Relaxed structures: GaAl3P3As

In GaAl3P3As, every P atom was replaced by N or Sb. Each began in the structure of GaAl3P3As, and the atoms and the lattice relaxed within its symmetry.

GaAl3P3As (R3m), relaxed in r2SCAN (our DFT code):
{"group": "R3m", "cell": {"a": 3.905, "c": 38.261}, "sites": [["Al", "3a", 0, 0, 0.0018], ["Al", "3a", 0, 0, 0.2481], ["Al", "3a", 0, 0, 0.7506], ["As", "3a", 0, 0, 0.3122], ["Ga", "3a", 0, 0, 0.4995], ["P", "3a", 0, 0, 0.0638], ["P", "3a", 0, 0, 0.5614], ["P", "3a", 0, 0, 0.8125]]}

GaAl3P3As (R3m), relaxed in vdW-DF3-opt1 (Quantum ESPRESSO):
{"group": "R3m", "cell": {"a": 3.911, "c": 38.317}, "sites": [["Al", "3a", 0, 0, 0.0016], ["Al", "3a", 0, 0, 0.2482], ["Al", "3a", 0, 0, 0.7507], ["As", "3a", 0, 0, 0.3122], ["Ga", "3a", 0, 0, 0.4995], ["P", "3a", 0, 0, 0.0637], ["P", "3a", 0, 0, 0.5614], ["P", "3a", 0, 0, 0.8127]]}

GaAl3P3As (R3m), relaxed in LAK (VASP):
{"group": "R3m", "cell": {"a": 3.932, "c": 38.524}, "sites": [["Al", "3a", 0, 0, 0.2496], ["Al", "3a", 0, 0, 0.7518], ["Al", "3a", 0, 0, 0.9981], ["As", "3a", 0, 0, 0.6876], ["Ga", "3a", 0, 0, 0.5005], ["P", "3a", 0, 0, 0.1878], ["P", "3a", 0, 0, 0.4383], ["P", "3a", 0, 0, 0.9363]]}

GaAl3N3As (R3m), relaxed in r2SCAN (our DFT code):
{"group": "R3m", "cell": {"a": 3.28, "c": 33.662}, "sites": [["Al", "3a", 0, 0, 0.0156], ["Al", "3a", 0, 0, 0.2371], ["Al", "3a", 0, 0, 0.7547], ["As", "3a", 0, 0, 0.3097], ["Ga", "3a", 0, 0, 0.4959], ["N", "3a", 0, 0, 0.0714], ["N", "3a", 0, 0, 0.5548], ["N", "3a", 0, 0, 0.8108]]}

GaAl3N3As (R3m), relaxed in PBEsol (our DFT code):
{"group": "R3m", "cell": {"a": 3.242, "c": 34.168}, "sites": [["Al", "3a", 0, 0, 0.2448], ["Al", "3a", 0, 0, 0.7639], ["Al", "3a", 0, 0, 0.9827], ["As", "3a", 0, 0, 0.6914], ["Ga", "3a", 0, 0, 0.5043], ["N", "3a", 0, 0, 0.1893], ["N", "3a", 0, 0, 0.446], ["N", "3a", 0, 0, 0.9277]]}

GaAl3N3As (R3m), relaxed in vdW-DF3-opt1 (Quantum ESPRESSO):
{"group": "R3m", "cell": {"a": 3.26, "c": 34.185}, "sites": [["Al", "3a", 0, 0, 0.2449], ["Al", "3a", 0, 0, 0.7636], ["Al", "3a", 0, 0, 0.9832], ["As", "3a", 0, 0, 0.6913], ["Ga", "3a", 0, 0, 0.5041], ["N", "3a", 0, 0, 0.1892], ["N", "3a", 0, 0, 0.4458], ["N", "3a", 0, 0, 0.928]]}

GaAl3N3As (R3m), relaxed in LAK (VASP):
{"group": "R3m", "cell": {"a": 3.32, "c": 33.674}, "sites": [["Al", "3a", 0, 0, 0.2458], ["Al", "3a", 0, 0, 0.7621], ["Al", "3a", 0, 0, 0.9852], ["As", "3a", 0, 0, 0.6895], ["Ga", "3a", 0, 0, 0.504], ["N", "3a", 0, 0, 0.1896], ["N", "3a", 0, 0, 0.4447], ["N", "3a", 0, 0, 0.9291]]}

GaAl3Sb3As (R3m), relaxed in vdW-DF3-opt1 (Quantum ESPRESSO):
{"group": "R3m", "cell": {"a": 4.272, "c": 41.81}, "sites": [["Al", "3a", 0, 0, 0.0038], ["Al", "3a", 0, 0, 0.2509], ["Al", "3a", 0, 0, 0.7465], ["As", "3a", 0, 0, 0.6875], ["Ga", "3a", 0, 0, 0.4987], ["Sb", "3a", 0, 0, 0.1871], ["Sb", "3a", 0, 0, 0.4355], ["Sb", "3a", 0, 0, 0.94]]}

GaAl3Sb3As (R3m), relaxed in LAK (VASP):
{"group": "R3m", "cell": {"a": 4.34, "c": 42.524}, "sites": [["Al", "3a", 0, 0, 0.2537], ["Al", "3a", 0, 0, 0.7489], ["Al", "3a", 0, 0, 0.9964], ["As", "3a", 0, 0, 0.3124], ["Ga", "3a", 0, 0, 0.5012], ["Sb", "3a", 0, 0, 0.0601], ["Sb", "3a", 0, 0, 0.5648], ["Sb", "3a", 0, 0, 0.8125]]}
